Relaxed structures: PbSeS

In PbSeS, every Pb atom was replaced by Si, Ge or Sn. Each began in the structure of PbSeS, and the atoms and the lattice relaxed within its symmetry.

PbSeS (P4/mbm), relaxed in r2SCAN (our DFT code):
{"group": "P4/mbm", "cell": {"a": 6.323, "c": 7.67}, "sites": [["Pb", "4e", 0, 0, 0.2398], ["S", "4g", 0.1165, 0.6165, 0], ["Se", "4h", 0.1327, 0.3673, 0.5]]}

PbSeS (P4/mbm), relaxed in PBEsol (our DFT code):
{"group": "P4/mbm", "cell": {"a": 6.23, "c": 7.589}, "sites": [["Pb", "4e", 0, 0, 0.2383], ["S", "4g", 0.1183, 0.6183, 0], ["Se", "4h", 0.1356, 0.3644, 0.5]]}

PbSeS (P4/mbm), relaxed in mBEEF (VASP):
{"group": "P4/mbm", "cell": {"a": 6.339, "c": 7.727}, "sites": [["Pb", "4e", 0, 0, 0.2411], ["S", "4g", 0.1146, 0.6146, 0], ["Se", "4h", 0.1317, 0.3683, 0.5]]}

PbSeS (P4/mbm), relaxed in HSE06 (our DFT code):
{"group": "P4/mbm", "cell": {"a": 6.299, "c": 7.688}, "sites": [["Pb", "4e", 0, 0, 0.24], ["S", "4g", 0.1165, 0.6165, 0], ["Se", "4h", 0.1326, 0.3674, 0.5]]}

PbSeS (P4/mbm), relaxed in HISS+SOC (our DFT code):
{"group": "P4/mbm", "cell": {"a": 6.286, "c": 7.619}, "sites": [["Pb", "4e", 0, 0, 0.2401], ["S", "4g", 0.1155, 0.6155, 0], ["Se", "4h", 0.1315, 0.3685, 0.5]]}

SiSeS (P4/mbm), unstable to distortion according to a learned potential, relaxed in r2SCAN (our DFT code):
{"group": "P4/mbm", "cell": {"a": 5.955, "c": 6.671}, "sites": [["S", "4g", 0.1231, 0.6231, 0], ["Se", "4h", 0.1428, 0.3572, 0.5], ["Si", "4e", 0, 0, 0.238]]}

SiSeS (P4/mbm), unstable to distortion according to a learned potential, relaxed in PBEsol (our DFT code):
{"group": "P4/mbm", "cell": {"a": 5.868, "c": 6.414}, "sites": [["S", "4g", 0.1261, 0.6261, 0], ["Se", "4h", 0.1485, 0.3515, 0.5], ["Si", "4e", 0, 0, 0.2331]]}

SiSeS (P4/mbm), unstable to distortion according to a learned potential, relaxed in mBEEF (VASP):
{"group": "P4/mbm", "cell": {"a": 5.92, "c": 6.582}, "sites": [["S", "4g", 0.1222, 0.6222, 0], ["Se", "4h", 0.1436, 0.3564, 0.5], ["Si", "4e", 0, 0, 0.2369]]}

SiSeS (P4/mbm), unstable to distortion according to a learned potential, relaxed in HSE06 (our DFT code):
{"group": "P4/mbm", "cell": {"a": 5.914, "c": 6.613}, "sites": [["S", "4g", 0.1236, 0.6236, 0], ["Se", "4h", 0.1425, 0.3575, 0.5], ["Si", "4e", 0, 0, 0.2374]]}

SiSeS (P4/mbm), unstable to distortion according to a learned potential, relaxed in HISS+SOC (our DFT code):
{"group": "P4/mbm", "cell": {"a": 5.915, "c": 6.636}, "sites": [["S", "4g", 0.1225, 0.6225, 0], ["Se", "4h", 0.1407, 0.3593, 0.5], ["Si", "4e", 0, 0, 0.2385]]}

GeSeS (P4/mbm), unstable to distortion according to a learned potential, relaxed in PBEsol (our DFT code):
{"group": "P4/mbm", "cell": {"a": 5.94, "c": 6.812}, "sites": [["Ge", "4e", 0, 0, 0.2365], ["S", "4g", 0.1237, 0.6237, 0], ["Se", "4h", 0.143, 0.357, 0.5]]}

GeSeS (P4/mbm), unstable to distortion according to a learned potential, relaxed in mBEEF (VASP):
{"group": "P4/mbm", "cell": {"a": 5.995, "c": 6.97}, "sites": [["Ge", "4e", 0, 0, 0.2382], ["S", "4g", 0.1205, 0.6205, 0], ["Se", "4h", 0.1397, 0.3603, 0.5]]}

GeSeS (P4/mbm), unstable to distortion according to a learned potential, relaxed in HSE06 (our DFT code):
{"group": "P4/mbm", "cell": {"a": 5.998, "c": 6.91}, "sites": [["Ge", "4e", 0, 0, 0.2385], ["S", "4g", 0.1218, 0.6218, 0], ["Se", "4h", 0.1395, 0.3605, 0.5]]}

GeSeS (P4/mbm), unstable to distortion according to a learned potential, relaxed in HISS+SOC (our DFT code):
{"group": "P4/mbm", "cell": {"a": 5.996, "c": 6.904}, "sites": [["Ge", "4e", 0, 0, 0.2399], ["S", "4g", 0.1208, 0.6208, 0], ["Se", "4h", 0.138, 0.362, 0.5]]}

SnSeS (P4/mbm), unstable to distortion according to a learned potential, relaxed in r2SCAN (our DFT code):
{"group": "P4/mbm", "cell": {"a": 6.264, "c": 7.413}, "sites": [["S", "4g", 0.1173, 0.6173, 0], ["Se", "4h", 0.1344, 0.3656, 0.5], ["Sn", "4e", 0, 0, 0.2395]]}

SnSeS (P4/mbm), unstable to distortion according to a learned potential, relaxed in PBEsol (our DFT code):
{"group": "P4/mbm", "cell": {"a": 6.179, "c": 7.312}, "sites": [["S", "4g", 0.1191, 0.6191, 0], ["Se", "4h", 0.1372, 0.3628, 0.5], ["Sn", "4e", 0, 0, 0.2379]]}

SnSeS (P4/mbm), unstable to distortion according to a learned potential, relaxed in mBEEF (VASP):
{"group": "P4/mbm", "cell": {"a": 6.251, "c": 7.492}, "sites": [["S", "4g", 0.1159, 0.6159, 0], ["Se", "4h", 0.1338, 0.3662, 0.5], ["Sn", "4e", 0, 0, 0.2412]]}

SnSeS (P4/mbm), unstable to distortion according to a learned potential, relaxed in HSE06 (our DFT code):
{"group": "P4/mbm", "cell": {"a": 6.235, "c": 7.445}, "sites": [["S", "4g", 0.1174, 0.6174, 0], ["Se", "4h", 0.1342, 0.3658, 0.5], ["Sn", "4e", 0, 0, 0.2394]]}

SnSeS (P4/mbm), unstable to distortion according to a learned potential, relaxed in HISS+SOC (our DFT code):
{"group": "P4/mbm", "cell": {"a": 6.224, "c": 7.428}, "sites": [["S", "4g", 0.1167, 0.6167, 0], ["Se", "4h", 0.1331, 0.3669, 0.5], ["Sn", "4e", 0, 0, 0.2396]]}

SnSeS (P4/mbm), held on the lattice of PbSeS, relaxed in r2SCAN (our DFT code):
{"group": "P4/mbm", "cell": {"a": 6.323, "c": 7.67}, "sites": [["S", "4g", 0.1166, 0.6166, 0], ["Se", "4h", 0.1336, 0.3664, 0.5], ["Sn", "4e", 0, 0, 0.2401]]}

SnSeS (P4/mbm), held on the lattice of PbSeS, relaxed in PBEsol (our DFT code):
{"group": "P4/mbm", "cell": {"a": 6.23, "c": 7.589}, "sites": [["S", "4g", 0.1187, 0.6187, 0], ["Se", "4h", 0.1366, 0.3634, 0.5], ["Sn", "4e", 0, 0, 0.2383]]}

SnSeS (P4/mbm), held on the lattice of PbSeS, relaxed in mBEEF (VASP):
{"group": "P4/mbm", "cell": {"a": 6.339, "c": 7.726}, "sites": [["S", "4g", 0.1147, 0.6147, 0], ["Se", "4h", 0.1325, 0.3675, 0.5], ["Sn", "4e", 0, 0, 0.2397]]}

SnSeS (P4/mbm), held on the lattice of PbSeS, relaxed in HSE06 (our DFT code):
{"group": "P4/mbm", "cell": {"a": 6.299, "c": 7.687}, "sites": [["S", "4g", 0.1167, 0.6167, 0], ["Se", "4h", 0.1334, 0.3666, 0.5], ["Sn", "4e", 0, 0, 0.2402]]}

SnSeS (P4/mbm), held on the lattice of PbSeS, relaxed in HISS+SOC (our DFT code):
{"group": "P4/mbm", "cell": {"a": 6.286, "c": 7.619}, "sites": [["S", "4g", 0.116, 0.616, 0], ["Se", "4h", 0.1323, 0.3677, 0.5], ["Sn", "4e", 0, 0, 0.2403]]}
